Relaxed structures: Na2TlFeO4

In Na2TlFeO4, every Tl atom was replaced by Al, In or Bi. Each began in the structure of Na2TlFeO4, and the atoms and the lattice relaxed within its symmetry.

Na2TlFeO4 (P2/m), spin-polarized, relaxed in PBEsol (VASP):
{"group": "P2/m", "cell": {"a": 5.53, "b": 3.237, "c": 5.69, "beta": 108.52}, "sites": [["Fe", "1g", 0.5, 0, 0.5], ["Na", "1a", 0, 0, 0], ["Na", "1e", 0.5, 0.5, 0], ["O", "2m", 0.2748, 0, 0.7125], ["O", "2n", 0.2828, 0.5, 0.292], ["Tl", "1f", 0, 0.5, 0.5]]}

Na2AlFeO4 (P2/m), spin-polarized, relaxed in PBEsol (VASP):
{"group": "P2/m", "cell": {"a": 5.092, "b": 2.961, "c": 5.572, "beta": 107.48}, "sites": [["Al", "1f", 0, 0.5, 0.5], ["Fe", "1g", 0.5, 0, 0.5], ["Na", "1a", 0, 0, 0], ["Na", "1e", 0.5, 0.5, 0], ["O", "2m", 0.2216, 0, 0.6923], ["O", "2n", 0.2532, 0.5, 0.3026]]}

Na2InFeO4 (P2/m), spin-polarized, relaxed in PBEsol (VASP):
{"group": "P2/m", "cell": {"a": 5.408, "b": 3.161, "c": 5.683, "beta": 108.48}, "sites": [["Fe", "1g", 0.5, 0, 0.5], ["In", "1f", 0, 0.5, 0.5], ["Na", "1a", 0, 0, 0], ["Na", "1e", 0.5, 0.5, 0], ["O", "2m", 0.2551, 0, 0.7083], ["O", "2n", 0.2785, 0.5, 0.2946]]}

Na2BiFeO4 (P2/m), spin-polarized, relaxed in PBEsol (VASP):
{"group": "P2/m", "cell": {"a": 5.695, "b": 3.286, "c": 5.752, "beta": 109.12}, "sites": [["Bi", "1f", 0, 0.5, 0.5], ["Fe", "1g", 0.5, 0, 0.5], ["Na", "1a", 0, 0, 0], ["Na", "1e", 0.5, 0.5, 0], ["O", "2m", 0.2788, 0, 0.7146], ["O", "2n", 0.2864, 0.5, 0.2932]]}

Na2BiFeO4 (P2/m), held on the lattice of Na2TlFeO4, spin-polarized, relaxed in r2SCAN (VASP):
{"group": "P2/m", "cell": {"a": 5.573, "b": 3.205, "c": 5.693, "beta": 108.96}, "sites": [["Bi", "1f", 0, 0.5, 0.5], ["Fe", "1g", 0.5, 0, 0.5], ["Na", "1a", 0, 0, 0], ["Na", "1e", 0.5, 0.5, 0], ["O", "2m", 0.2812, 0, 0.7247], ["O", "2n", 0.286, 0.5, 0.2877]]}

Na2BiFeO4 (P2/m), held on the lattice of Na2TlFeO4, spin-polarized, relaxed in PBEsol (VASP):
{"group": "P2/m", "cell": {"a": 5.53, "b": 3.237, "c": 5.69, "beta": 108.52}, "sites": [["Bi", "1f", 0, 0.5, 0.5], ["Fe", "1g", 0.5, 0, 0.5], ["Na", "1a", 0, 0, 0], ["Na", "1e", 0.5, 0.5, 0], ["O", "2m", 0.2785, 0, 0.722], ["O", "2n", 0.2875, 0.5, 0.2899]]}
